Crystal record: Gd5Ni2Al2 (Pbam)

The starting structure is that of Gd5Co2Al2 (Pbam), with Co replaced by Ni.

Method
VASP relaxed the atoms and the lattice in PBE+U, with PBE PAW potentials (Al, Ni_pv, Gd), a 520 eV cutoff, Gaussian smearing of 0.1 eV, U = 6 eV on Gd f and 4×2×7 k-points along the computed cell's own vectors. The spins are collinear and spin–orbit coupling is left out, so no moment has an orbital part. An atom's moment is the part within a sphere round it, so the atoms' moments needn't add up to the cell's.

Computing times, on virtual CPUs of a shared Intel Xeon server
Method | k-points | Work | Runs | Total CPU time
PBE+U (VASP) | 4×2×7 | 1 cell of 18 atoms, relaxed | 5 | 68 h
A total includes any relaxation, mostly from another method's geometry, and further runs for band edges, spin states, other properties or references, whose cells and meshes can differ.

The PBE+U formation energy is against the pure elements, each relaxed by the same method, and has no fitted corrections. In a test on known compounds, such values lay typically 0.05 eV per atom from measured enthalpies, and over 0.18 in one case of ten. It doesn't show whether the crystal is stable against other compounds.

Results
Net spin moment of the 18-atom cell: PBE+U gives 73.91 μB
Formation energy: PBE+U gives −0.364 eV/atom
Volume: PBE+U gives 23.59 Å³ per atom

In PBE+U the state given has parallel spins, and no gap or one of under 0.1 eV. Its spins started with sizes of 1.5 μB on Ni and 7 μB on Gd. The crystal was relaxed from a start with the spin of Gd opposed to those of the 3d metals. No other order was tried, so the true one is left open. The relaxation kept the symmetry of the atoms and their starting spins. Any distortions of under 0.02 Å were then averaged out.

Structure
The crystal is orthorhombic (Pbam). Its 18-atom cell in JSON:
{"lattice_angstrom": [[7.1416, 0.0, 0.0], [0.0, 14.2539, 0.0], [0.0, 0.0, 4.1704]], "species": ["Al", "Al", "Al", "Al", "Ni", "Ni", "Ni", "Ni", "Gd", "Gd", "Gd", "Gd", "Gd", "Gd", "Gd", "Gd", "Gd", "Gd"], "fractional": [[0.7123, 0.8668, 0.5], [0.2877, 0.1332, 0.5], [0.2123, 0.6332, 0.5], [0.7877, 0.3668, 0.5], [0.8711, 0.9379, 0.0], [0.1289, 0.0621, 0.0], [0.3711, 0.5621, 0.0], [0.6289, 0.4379, 0.0], [0.8443, 0.0883, 0.5], [0.1557, 0.9117, 0.5], [0.3443, 0.4117, 0.5], [0.6557, 0.5883, 0.5], [0.5, 0.0, 0.0], [0.0, 0.5, 0.0], [0.4498, 0.7572, 0.0], [0.5502, 0.2428, 0.0], [0.9498, 0.7428, 0.0], [0.0502, 0.2572, 0.0]]}

Spin moments in μB, in the same order of atoms:
PBE+U: −0.03 −0.03 −0.03 −0.03 −0.11 −0.11 −0.11 −0.11 6.98 6.98 6.98 6.98 7.02 7.02 7.02 7.02 7.02 7.02